Tetragonal Pb2CdO3 from first principles

This crystal was derived from Sr2CdO3 (Imm2) by replacing Sr by Pb.

VASP relaxed the cell in r2SCAN, with PBE PAW potentials (O, Cd, Pb_d), a 520 eV cutoff, Gaussian smearing of 0.02 eV. A copy was also relaxed with the hybrid HSE06 (VASP) and PBEsol (VASP).

Computing times, on virtual CPUs of a shared Intel Xeon server
Method | k-points | One run
r2SCAN (VASP) | 7×7×7 | not given
PBEsol (VASP) | 7×7×7 | not given
MS2 (GPAW) | 7×7×7 | 23 min on 4 CPUs
TASK (GPAW) | 7×7×7 | 32 min on 2 CPUs
HSE12 (VASP) | 4×4×4 | not given
HSE06 (VASP) | 4×4×4 | not given
RPA@r2SCAN (VASP) | n/a | not given
One run is the wall time to compute the 6-atom cell from scratch, at fixed geometry with those k-points, plus any analysis of its bands, orbitals and charges, which differs between methods. Semilocal runs correct the energies, forces and stresses of HSE12 (VASP) and HSE06 (VASP) for a coarse k-mesh, and a single run's time leaves them out. The RPA's time for a cell covers about twenty starts of its program, on the primitive cell and several k-meshes, which count as one run.

A machine-learned potential finds that this structure, once disturbed, distorts and gains at least 34 meV per atom. Spin-orbit coupling is left out of the properties listed below, though the crystal holds Pb. The HSE06 k-mesh is coarse, which can put its gap about 0.05 eV off.

The crystal is tetragonal (I4/mmm). Its primitive cell in POSCAR format:
Pb2CdO3
1.0
-3.5595 0 0
0 0 -3.5595
1.7798 -8.1536 -1.7798
O Pb Cd
3 2 1
Direct
0.5 0.4978 0
0.8681 0.1297 0.7363
0.1319 0.866 0.2637
0.648 0.3498 0.296
0.352 0.6458 0.704
0 0.9978 0

Cd has 6 O at 2.15 to 2.52 Å; Pb has 5 O at 2.41 to 2.53 Å.

Property | Method and value
Band gap (eV) | r2SCAN gives 1.56, HSE06 gives 2.06, PBEsol gives 1.07
Formation energy (eV/atom) | r2SCAN gives −1.164, HSE06 gives −0.956, PBEsol gives −1.046
Volume per atom (Å³) | r2SCAN gives 17.22, HSE06 gives 17.71, PBEsol gives 16.71
Harmonic-mean electron mass (m_e) | HSE06 gives 0.481
Harmonic-mean hole mass (m_e) | r2SCAN gives 0.50, HSE06 gives 0.53, PBEsol gives 0.45
Highest TO phonon at Γ (cm⁻¹) | PBEsol gives 438

In r2SCAN the gap is direct; the valence edge is mainly O p.

At 0 K, r2SCAN finds a vibration that is very soft or unstable. The RPA's numerical error is about 5 meV per atom in a crystal with a clear gap and 15 in one without, or at times three times that, so it doesn't resolve smaller differences. In RPA@r2SCAN (VASP), at the r2SCAN geometry, this crystal's formation energy from the elements is −1.141 eV/atom.